Relaxed structures: SnGe3O8

In SnGe3O8, a fraction x of the Ge atoms was replaced by Hf. Every composition used one cell of 12 atoms with 3 of these sites, and the atoms and the lattice relaxed.

SnHfGe2O8 (P2), relaxed in r2SCAN (VASP):
{"group": "P2", "cell": {"a": 4.561, "b": 5.535, "c": 5.035, "beta": 90.54}, "sites": [["Ge", "1b", 0, 0.1696, 0.5], ["Ge", "1c", 0.5, 0.3321, 0], ["Hf", "1d", 0.5, 0.6665, 0.5], ["O", "2e", 0.214, 0.9035, 0.6572], ["O", "2e", 0.2481, 0.1198, 0.1795], ["O", "2e", 0.2574, 0.3775, 0.6764], ["O", "2e", 0.2812, 0.5938, 0.1568], ["Sn", "1a", 0, 0.8425, 0]]}

SnHfGe2O8 (P2), relaxed in PBEsol (VASP):
{"group": "P2", "cell": {"a": 4.573, "b": 5.534, "c": 5.038, "beta": 90.6}, "sites": [["Ge", "1b", 0, 0.1716, 0.5], ["Ge", "1c", 0.5, 0.3304, 0], ["Hf", "1d", 0.5, 0.6688, 0.5], ["O", "2e", 0.2142, 0.9045, 0.6577], ["O", "2e", 0.2493, 0.1177, 0.1807], ["O", "2e", 0.2576, 0.3799, 0.6763], ["O", "2e", 0.2814, 0.5921, 0.1584], ["Sn", "1a", 0, 0.8408, 0]]}

SnHf2GeO8 (P2), relaxed in r2SCAN (VASP):
{"group": "P2", "cell": {"a": 4.773, "b": 5.562, "c": 5.091, "beta": 91.53}, "sites": [["Ge", "1c", 0.5, 0.6685, 0], ["Hf", "1b", 0, 0.8021, 0.5], ["Hf", "1d", 0.5, 0.3231, 0.5], ["O", "2e", 0.2125, 0.1061, 0.3388], ["O", "2e", 0.2495, 0.8866, 0.8354], ["O", "2e", 0.2689, 0.4099, 0.8266], ["O", "2e", 0.2893, 0.6153, 0.302], ["Sn", "1a", 0, 0.1704, 0]]}

SnHf2GeO8 (P2), relaxed in PBEsol (VASP):
{"group": "P2", "cell": {"a": 4.794, "b": 5.537, "c": 5.077, "beta": 91.72}, "sites": [["Ge", "1c", 0.5, 0.6719, 0], ["Hf", "1b", 0, 0.797, 0.5], ["Hf", "1d", 0.5, 0.3196, 0.5], ["O", "2e", 0.2117, 0.1028, 0.3393], ["O", "2e", 0.2503, 0.8899, 0.8328], ["O", "2e", 0.2668, 0.4133, 0.8222], ["O", "2e", 0.2898, 0.613, 0.3006], ["Sn", "1a", 0, 0.1734, 0]]}

SnHf3O8 (P2), relaxed in r2SCAN (VASP):
{"group": "P2", "cell": {"a": 4.862, "b": 5.719, "c": 5.208, "beta": 90.42}, "sites": [["Hf", "1b", 0, 0.1798, 0.5], ["Hf", "1c", 0.5, 0.325, 0], ["Hf", "1d", 0.5, 0.6788, 0.5], ["O", "2e", 0.2255, 0.8914, 0.6728], ["O", "2e", 0.2273, 0.1054, 0.1747], ["O", "2e", 0.2703, 0.605, 0.1713], ["O", "2e", 0.2785, 0.3919, 0.6703], ["Sn", "1a", 0, 0.8292, 0]]}
